Magnetic moments of Ti2Ta2Co2C (I-4m2)

The starting structure is Materials Project mp-1218101.

VASP relaxed the atoms and the lattice in PBE, with PBE PAW potentials (C, Ti_pv, Co, Ta_pv), a 520 eV cutoff, Gaussian smearing of 0.1 eV and 5×5×5 k-points along the computed cell's own vectors. The spins are collinear and spin–orbit coupling is left out, so no moment has an orbital part. An atom's moment is the part within a sphere round it, so the atoms' moments needn't add up to the cell's. In a test, a search of spin orders like the one below ended with antiparallel spins for three in four known antiferromagnets, and with parallel ones for seven in eight ferromagnets.

Computing times, on virtual CPUs of a shared server
Method | k-points | Work | Runs | Total CPU time
PBE (VASP) | 5×5×5 | 1 cell of 28 atoms, relaxed | 4 | 11 h
A total includes any relaxation, mostly from another method's geometry, and further runs for band edges, spin states, other properties or references, whose cells and meshes can differ.

The PBE formation energy is against the pure elements, each relaxed by the same method, and has no fitted corrections. In a test on known compounds, such values lay typically 0.05 eV per atom from measured enthalpies, and over 0.18 in one case of ten. It doesn't show whether the crystal is stable against other compounds.

The crystal is tetragonal (I-4m2). Its 28-atom cell in extended XYZ format, in Å:
28
Lattice="-4.0689 4.0689 5.7198 4.0689 -4.0689 5.7198 4.0689 4.0689 -5.7198" pbc="T T T"
C 2.028 0 7.124
C 0 2.028 4.316
C 4.069 2.041 -1.404
C 2.041 4.069 1.404
Ti 2.041 0 1.421
Ti 4.069 -2.028 4.299
Ti 4.069 2.028 4.299
Ti 6.097 0 1.421
Ti 1.514 1.514 5.72
Ti 2.555 2.555 0
Ti 1.514 -1.514 5.72
Ti -1.514 1.514 5.72
Co 2.716 4.069 4.747
Co 0 6.784 0.973
Co 0 1.353 0.973
Co -2.716 4.069 4.747
Co 1.359 4.069 -1.901
Co 4.069 1.359 1.901
Co 0 2.709 7.621
Co 2.709 0 3.818
Ta 0 0 3.566
Ta 0 0 7.874
Ta -1.536 2.533 2.86
Ta 1.536 5.605 2.86
Ta -1.536 5.605 2.86
Ta 1.536 2.533 2.86
Ta 0 4.069 5.02
Ta 0 4.069 0.7

Spin moments in μB, in the same order of atoms:
PBE: 0.00 0.00 0.00 0.00 0.00 0.00 0.00 0.00 0.00 0.00 0.00 0.00 0.12 0.12 0.12 0.12 0.00 0.00 0.00 0.00 0.00 0.00 0.01 0.01 0.01 0.01 0.01 0.01

Property | Method and value
Net spin moment of the 28-atom cell | PBE gives 0.63 μB
Formation energy | PBE gives −0.456 eV/atom
Volume | PBE gives 13.53 Å³ per atom

In PBE the state given has parallel spins, and no gap or one of under 0.1 eV. Its spins started with sizes of 2.5 μB on Co. The crystal was first relaxed from a start with parallel spins, and two other patterns of signs were then tried at that geometry. The first state is the one given. The nearest other had no atom with a moment of 0.1 μB or more, with a net moment of 0.00 μB for this cell, and lay within 1 meV per atom of Co of it, above or below. So small a difference leaves the true order open. The relaxation kept the symmetry of the atoms and their starting spins. Any distortions of under 0.02 Å were then averaged out.